Orthorhombic Ga3Al2N2Sb3 from first principles

Ga3Al2N2Sb3 was derived from Ga3Al2As2Sb3 (Imm2; itself made from GaSb by substitution) by replacing As by N.

How was it computed?
Quantum ESPRESSO relaxed the cell in PBEsol, with GBRV 1.5 ultrasoft PBEsol pseudopotentials, cutoffs of 50 Ry for the orbitals and 400 Ry for the density, and Gaussian smearing of 0.1 eV. A copy was also relaxed with the machine-learned potential PET-MAD-S 1.6.

Computing times, on virtual CPUs of a shared server
Method | k-points | One run
PBEsol (Quantum ESPRESSO) | 7×7×7 | 3 min on 16 CPUs
r2SCAN (VASP) | 7×7×7 | not given
PET-MAD-S 1.6 | n/a | under 1 s on 1 CPU
One run is the wall time to compute the 10-atom cell from scratch, at fixed geometry with those k-points, plus any analysis of its bands, orbitals and charges, which differs between methods.

The density of states is a broadened average over interpolated bands, and can be 20% or more from the value at the Fermi level itself.

What does the calculation predict?
Property | Method and value
Formation energy (eV/atom) | PBEsol gives −0.107, PET-MAD-S 1.6 gives −0.147
Volume per atom (Å³) | PBEsol gives 20.05, PET-MAD-S 1.6 gives 20.26
Bulk modulus (GPa) | PET-MAD-S 1.6 gives 75
Density of states at E_F (states/eV per atom) | PBEsol gives 0.15
Shear modulus (GPa) | PET-MAD-S 1.6 gives 36
Debye temperature from elasticity (K) | PET-MAD-S 1.6 gives 316

It has no band gap in PBEsol.

What is known of its stability?
At 0 K, local-orbital PBE+D3 in the program CP2K finds no imaginary vibration at the zone centre.

Where are the atoms?
The crystal is orthorhombic (Imm2). Its primitive cell in extended XYZ format, in Å:
10
Lattice="-0.0001 0 3.7936 -5.4983 0 0.0001 -2.7491 -9.6146 -1.8968" pbc="T T T"
Al -5.21 -3.236 0
Al -2.461 -6.379 1.897
Ga -5.095 0 0
Ga -3.173 -1.924 1.896
Ga -5.922 -7.691 0
N -4.124 -1.71 0
N -6.874 -7.904 1.897
Sb -1.429 -3.899 1.897
Sb -1.395 0 1.897
Sb -4.178 -5.716 0